Relaxed structures: Cu3In

In Cu3In, one In atom in 8 was replaced by Al or Ga. All runs used one cell of 32 atoms, in which the atoms and the lattice relaxed.

Cu3In (C2/m), relaxed in r2SCAN:
{"group": "C2/m", "cell": {"a": 5.419, "b": 5.417, "c": 8.0, "beta": 109.74}, "sites": [["Cu", "4e", 0.25, 0.25, 0], ["Cu", "4h", 0, 0.2498, 0.5], ["Cu", "4i", 0.1223, 0, 0.2447], ["In", "4i", 0.1261, 0.5, 0.2526]]}

Cu3In (C2/m), relaxed in PBEsol:
{"group": "C2/m", "cell": {"a": 5.39, "b": 5.389, "c": 7.963, "beta": 109.74}, "sites": [["Cu", "4e", 0.25, 0.25, 0], ["Cu", "4h", 0, 0.2498, 0.5], ["Cu", "4i", 0.1224, 0, 0.2448], ["In", "4i", 0.1261, 0.5, 0.2525]]}

Cu3In (C2/m), relaxed in HSE06:
{"group": "C2/m", "cell": {"a": 5.467, "b": 5.464, "c": 8.131, "beta": 109.56}, "sites": [["Cu", "4e", 0.25, 0.25, 0], ["Cu", "4h", 0, 0.2498, 0.5], ["Cu", "4i", 0.1226, 0, 0.2453], ["In", "4i", 0.1259, 0.5, 0.2523]]}

Al substituting for In in Cu3In (C2/m), 1 in 8, relaxed in r2SCAN:
32
Lattice="-0.0029 -7.6291 0.0023 7.6291 0.0029 -0.0023 -1.9102 -1.9102 7.4816" pbc="T T T"
Cu -0.006 -7.632 1.824
Cu 3.814 -7.63 1.841
Cu -0.004 -3.812 1.841
Cu 3.815 -3.811 1.801
In 1.914 -5.712 1.908
In 5.709 -5.709 1.872
In 1.917 -1.917 1.872
In 5.712 -1.915 1.917
Cu 1.911 -7.639 3.738
Cu 5.709 -7.614 3.737
Cu -0.013 -5.715 3.738
Cu 0.012 -1.917 3.737
Cu 3.818 -5.646 3.801
Cu 1.98 -3.809 3.801
Cu 5.643 -3.82 3.801
Cu 3.806 -1.983 3.801
In -0.007 -7.633 5.583
In 3.811 -7.631 5.589
Cu 1.948 -5.678 5.637
Cu 5.674 -5.676 5.646
In -0.005 -3.815 5.589
Al 3.812 -3.814 5.617
Cu 1.95 -1.953 5.646
Cu 5.673 -1.953 5.647
Cu 3.812 -5.668 7.433
Cu 1.958 -3.814 7.433
Cu 5.665 -3.816 7.443
Cu 3.81 -1.961 7.443
Cu -0.003 -9.536 7.48
Cu -1.909 -7.629 7.48
Cu 1.898 -7.635 7.467
Cu -0.009 -5.728 7.467

Al substituting for In in Cu3In (C2/m), 1 in 8, relaxed in PBEsol:
32
Lattice="-0.0027 -7.5893 0.002 7.5893 0.0027 -0.002 -1.9 -1.9 7.4518" pbc="T T T"
Cu -0.006 -7.592 1.818
Cu 3.794 -7.59 1.833
Cu -0.004 -3.792 1.833
Cu 3.795 -3.791 1.798
In 1.904 -5.682 1.899
In 5.68 -5.68 1.866
In 1.907 -1.906 1.866
In 5.682 -1.904 1.907
Cu 1.902 -7.598 3.723
Cu 5.68 -7.576 3.723
Cu -0.012 -5.685 3.723
Cu 0.011 -1.907 3.723
Cu 3.797 -5.621 3.783
Cu 1.965 -3.789 3.783
Cu 5.618 -3.8 3.783
Cu 3.786 -1.969 3.783
In -0.007 -7.593 5.561
In 3.792 -7.591 5.567
Cu 1.935 -5.651 5.615
Cu 5.647 -5.649 5.623
In -0.004 -3.795 5.567
Al 3.792 -3.794 5.593
Cu 1.937 -1.94 5.623
Cu 5.647 -1.94 5.623
Cu -0.003 -9.486 7.45
Cu -1.899 -7.59 7.45
Cu 1.889 -7.594 7.438
Cu -0.008 -5.697 7.438
Cu 3.792 -5.642 7.406
Cu 1.945 -3.794 7.406
Cu 5.639 -3.796 7.415
Cu 3.791 -1.948 7.415

Al substituting for In in Cu3In (C2/m), 1 in 8, relaxed in HSE06:
32
Lattice="-0.0037 -7.693 0.0034 7.693 0.0037 -0.0034 -1.9276 -1.9276 7.6158" pbc="T T T"
Cu 3.846 -3.843 1.842
Cu -0.007 -7.696 1.864
Cu 3.845 -7.694 1.877
In 1.929 -5.76 1.939
In 5.757 -5.757 1.905
Cu -0.005 -3.845 1.877
In 1.932 -1.932 1.905
In 5.76 -1.93 1.944
Cu 1.926 -7.702 3.806
Cu 5.756 -7.681 3.806
Cu -0.013 -5.763 3.806
Cu 0.009 -1.934 3.806
Cu 3.848 -5.699 3.866
Cu 5.694 -3.851 3.865
Cu 1.99 -3.842 3.866
Cu 3.838 -1.995 3.865
In -0.009 -7.698 5.687
In 3.841 -7.695 5.692
Cu 1.962 -5.727 5.735
Cu 5.72 -5.725 5.742
In -0.006 -3.848 5.692
Al 3.843 -3.847 5.716
Cu 1.965 -1.969 5.742
Cu 5.721 -1.969 5.744
Cu -0.006 -9.618 7.615
Cu -1.928 -7.695 7.615
Cu 1.913 -7.698 7.603
Cu -0.009 -5.776 7.603
Cu 3.842 -5.72 7.568
Cu 1.969 -3.848 7.568
Cu 5.714 -3.849 7.576
Cu 3.841 -1.975 7.576

Ga substituting for In in Cu3In (C2/m), 1 in 8, relaxed in r2SCAN:
32
Lattice="-0.0026 -7.6366 0.0019 7.6366 0.0026 -0.0019 -1.9117 -1.9117 7.4705" pbc="T T T"
Cu -0.006 -7.64 1.822
Cu 3.818 -7.638 1.834
Cu -0.004 -3.816 1.834
Cu 3.819 -3.815 1.789
In 1.917 -5.717 1.905
In 5.715 -5.714 1.87
In 1.92 -1.919 1.87
In 5.717 -1.917 1.92
Cu 1.915 -7.647 3.732
Cu 5.713 -7.621 3.734
Cu -0.013 -5.719 3.732
Cu 0.013 -1.921 3.734
Cu 3.822 -5.655 3.792
Cu 1.979 -3.812 3.792
Cu 5.651 -3.824 3.795
Cu 3.81 -1.983 3.795
In -0.007 -7.641 5.573
In 3.816 -7.638 5.582
Cu 1.943 -5.691 5.627
Cu 5.686 -5.689 5.638
In -0.004 -3.818 5.582
Ga 3.816 -3.818 5.605
Cu 1.945 -1.948 5.638
Cu 5.686 -1.948 5.644
Cu 3.816 -5.675 7.423
Cu 1.959 -3.818 7.423
Cu 5.673 -3.821 7.437
Cu 3.813 -1.961 7.437
Cu -0.002 -9.545 7.47
Cu -1.911 -7.636 7.47
Cu 1.901 -7.642 7.454
Cu -0.008 -5.733 7.454

Ga substituting for In in Cu3In (C2/m), 1 in 8, relaxed in PBEsol:
32
Lattice="-0.0024 -7.5945 0.0018 7.5945 0.0024 -0.0018 -1.901 -1.901 7.4431" pbc="T T T"
Cu -0.005 -7.598 1.816
Cu 3.797 -7.596 1.828
Cu -0.004 -3.795 1.828
Cu 3.798 -3.794 1.787
In 1.906 -5.686 1.897
In 5.684 -5.683 1.865
In 1.909 -1.908 1.865
In 5.686 -1.906 1.91
Cu 1.905 -7.604 3.719
Cu 5.682 -7.581 3.721
Cu -0.012 -5.687 3.719
Cu 0.011 -1.91 3.721
Cu 3.801 -5.627 3.776
Cu 1.965 -3.792 3.776
Cu 5.624 -3.803 3.779
Cu 3.789 -1.969 3.779
In -0.006 -7.598 5.553
In 3.795 -7.596 5.562
Cu 1.932 -5.661 5.608
Cu 5.656 -5.659 5.617
In -0.004 -3.797 5.562
Ga 3.795 -3.797 5.583
Cu 1.934 -1.936 5.617
Cu 5.656 -1.936 5.622
Cu -0.002 -9.493 7.442
Cu -1.901 -7.594 7.442
Cu 1.892 -7.6 7.428
Cu -0.008 -5.7 7.428
Cu 3.796 -5.646 7.398
Cu 1.946 -3.797 7.398
Cu 5.644 -3.799 7.411
Cu 3.793 -1.948 7.411

Ga substituting for In in Cu3In (C2/m), 1 in 8, relaxed in HSE06:
32
Lattice="-0.0035 -7.6995 0.0032 7.6995 0.0035 -0.0032 -1.9289 -1.9289 7.6102" pbc="T T T"
Cu 3.85 -3.846 1.83
Cu -0.007 -7.703 1.864
Cu 3.848 -7.701 1.873
In 1.931 -5.765 1.936
In 5.762 -5.762 1.905
Cu -0.005 -3.848 1.873
In 1.934 -1.934 1.905
In 5.765 -1.931 1.949
Cu 1.929 -7.708 3.804
Cu 5.759 -7.687 3.806
Cu -0.012 -5.767 3.804
Cu 0.009 -1.937 3.806
Cu 3.851 -5.709 3.857
Cu 5.704 -3.855 3.86
Cu 1.987 -3.845 3.857
Cu 3.841 -1.992 3.86
In -0.009 -7.704 5.683
In 3.845 -7.702 5.69
Cu 1.958 -5.738 5.732
Cu 5.731 -5.735 5.738
In -0.006 -3.851 5.69
Ga 3.846 -3.85 5.706
Cu 1.961 -1.965 5.738
Cu 5.731 -1.965 5.742
Cu -1.93 -7.701 7.61
Cu 1.916 -7.705 7.595
Cu -0.009 -5.78 7.595
Cu 3.846 -5.726 7.566
Cu 5.722 -3.852 7.577
Cu 1.97 -3.85 7.566
Cu 3.844 -1.974 7.577
Cu -0.001 -1.927 7.607
